Relaxed structures: SnGeRhVTe6

In a sheet of SnGeRhVTe6, every Te atom was replaced by S or Se. Each began in the structure of SnGeRhVTe6, and the atoms and the in-plane lattice relaxed within its symmetry.

A sheet of SnGeRhVTe6, spin-polarized, relaxed in PBE (GPAW):
10
Lattice="6.9593 0 0 -3.4797 6.027 0 0 0 16.5018" pbc="T T F"
Te -1.216 2.267 6.521
Te 2.125 3.84 6.521
Te -0.908 5.947 6.521
Ge 0 0 7.108
V 3.48 2.009 8.132
Rh 0 4.018 8.22
Sn 0 0 9.715
Te 1.38 2.451 9.924
Te -2.047 3.606 9.924
Te 0.667 5.997 9.924

A sheet of SnGeRhVS6, relaxed in PBE (GPAW):
10
Lattice="6.2303 0 0 -3.1151 5.3956 0 0 0 15.9462" pbc="T T F"
S 2.201 0.007 6.464
S 5.124 1.903 6.464
S 2.021 3.486 6.464
Ge 0 0 7.247
Rh 0 3.597 7.806
V 3.115 1.799 7.879
S 3.849 0.007 9.121
S 1.197 2.059 9.121
S 4.3 3.33 9.121
Sn 0 0 10.257

A sheet of SnGeRhVSe6, relaxed in PBE (GPAW):
10
Lattice="6.5594 0 0 -3.2797 5.6806 0 0 0 16.11" pbc="T T F"
Se 2.326 0.009 6.46
Se 5.389 2.01 6.46
Se 2.124 3.662 6.46
Ge 0 0 7.366
Rh 0 3.787 7.862
V 3.28 1.894 7.955
Se 1.289 2.242 9.305
Se -1.983 3.443 9.305
Se 0.694 5.676 9.305
Sn 0 0 10.298
